Relaxed structures: MnBi2Te4

In MnBi2Te4, every Te atom was replaced by S or Se. Each began in the structure of MnBi2Te4, and the atoms and the lattice relaxed within its symmetry.

MnBi2Te4 (R-3m), spin-polarized, relaxed in optB88-vdW (SIESTA):
{"group": "R-3m", "cell": {"a": 4.377, "c": 41.656}, "sites": [["Bi", "6c", 0, 0, 0.4222], ["Mn", "3a", 0, 0, 0], ["Te", "6c", 0, 0, 0.1315], ["Te", "6c", 0, 0, 0.2968]]}

MnBi2S4 (R-3m), spin-polarized, relaxed in optB88-vdW (SIESTA):
{"group": "R-3m", "cell": {"a": 3.974, "c": 36.963}, "sites": [["Bi", "6c", 0, 0, 0.4231], ["Mn", "3a", 0, 0, 0], ["S", "6c", 0, 0, 0.1311], ["S", "6c", 0, 0, 0.2975]]}

MnBi2Se4 (R-3m), spin-polarized, relaxed in rev-vdW-DF2 (VASP):
{"group": "R-3m", "cell": {"a": 4.067, "c": 38.47}, "sites": [["Bi", "6c", 0, 0, 0.4229], ["Mn", "3a", 0, 0, 0], ["Se", "6c", 0, 0, 0.1315], ["Se", "6c", 0, 0, 0.2971]]}

MnBi2Se4 (R-3m), spin-polarized, relaxed in optB88-vdW (SIESTA):
{"group": "R-3m", "cell": {"a": 4.122, "c": 38.899}, "sites": [["Bi", "6c", 0, 0, 0.4228], ["Mn", "3a", 0, 0, 0], ["Se", "6c", 0, 0, 0.1314], ["Se", "6c", 0, 0, 0.2971]]}
